Cu4FeF7 (F-43m)

The starting structure is that of Li4VF7 (F-43m), with V replaced by Fe, and Li replaced by Cu.

VASP relaxed the atoms and the lattice in PBE+U, with PBE PAW potentials (F, Fe_pv, Cu), a 520 eV cutoff, Gaussian smearing of 0.05 eV, U = 5.3 eV on Fe d and 4×4×3 k-points along the computed cell's own vectors. r2SCAN was run once at that geometry, with no U, from the same starting spins. The spins are collinear and spin–orbit coupling is left out, so no moment has an orbital part. An atom's moment is the part within a sphere round it, so the atoms' moments needn't add up to the cell's. In a test, such moments on V to Ni lay typically 0.2 to 0.4 μB from measured ordered moments. In a test, a search of spin orders like the one below ended with antiparallel spins for three in four known antiferromagnets, and with parallel ones for seven in eight ferromagnets.

Computing times, on virtual CPUs of a shared Intel Xeon server
Method | k-points | Work | Runs | Total CPU time
PBE+U (VASP) | 4×4×3 | 1 cell of 24 atoms, relaxed | 12 | 5.7 h
r2SCAN (VASP) | 4×4×3 | 1 cell of 24 atoms, fixed geometry | 1 | 2.4 h
A total includes any relaxation, mostly from another method's geometry, and further runs for band edges, spin states, other properties or references, whose cells and meshes can differ.

A machine-learned potential finds that the relaxed structure, once disturbed, distorts and gains about 32 meV per atom or more. The PBE+U formation energy is against the pure elements, each relaxed by the same method but with no U on Fe. It includes the fitted corrections of Wang et al. (2021) that the Materials Project uses: −0.462 eV for each F and −2.256 eV for each Fe. In a test on known compounds, such values lay typically 0.05 eV per atom from measured enthalpies, and over 0.18 in one case of ten. It doesn't show whether the crystal is stable against other compounds.

Net spin moment of the 24-atom cell: PBE+U gives 0.00 μB, r2SCAN gives 0.00 μB
Formation energy: PBE+U gives −1.660 eV/atom
Volume: PBE+U gives 15.23 Å³ per atom

In PBE+U the state given has antiparallel spins that cancel, and a gap at the computed k-points. Its spins started with sizes of 5 μB on Fe. The cell was doubled to hold this order. The crystal was first relaxed from a start with parallel spins, and two other patterns of signs were then tried at that geometry. The lower lay 6 meV per atom of Fe below the first state, so it was relaxed in its turn and is the one given. The first had parallel spins, with a net moment of 10.00 μB for this cell. So small a difference leaves the true order open. The relaxation kept the symmetry of the atoms and their starting spins. Any distortions of under 0.02 Å were then averaged out.

The crystal is cubic (F-43m). Its 24-atom cell in fractional coordinates:
a, b, c = 6.37, 6.37, 9.008 Å; α, β, γ = 90°, 90°, 90°
F 0 0 0.2818
F 0.7818 0.2182 0.5
F 0.7818 0.7818 0.5
F 0 0 0.7182
F 0.5 0 0.25
F 0.2182 0.2182 0.5
F 0.2182 0.7818 0.5
F 0.5 0.5 0.7818
F 0.2818 0.7182 0
F 0.2818 0.2818 0
F 0.5 0.5 0.2182
F 0 0.5 0.75
F 0.7182 0.7182 0
F 0.7182 0.2818 0
Fe 0 0 0.5
Fe 0.5 0.5 0
Cu 0.2096 0 0.1048
Cu 0.7904 0 0.1048
Cu 0.5 0.2904 0.3952
Cu 0.5 0.7096 0.3952
Cu 0.7096 0.5 0.6048
Cu 0.2904 0.5 0.6048
Cu 0 0.7904 0.8952
Cu 0 0.2096 0.8952

Spin moments in μB, in the same order of atoms:
PBE+U: 0.06 0.06 0.06 0.06 0.00 0.06 0.06 −0.06 −0.06 −0.06 −0.06 0.00 −0.06 −0.06 4.30 −4.30 −0.02 −0.02 0.02 0.02 0.02 0.02 −0.02 −0.02
r2SCAN: 0.07 0.07 0.07 0.07 0.00 0.07 0.07 −0.07 −0.07 −0.07 −0.07 0.00 −0.07 −0.07 4.12 −4.12 −0.03 −0.03 0.03 0.03 0.03 0.03 −0.03 −0.03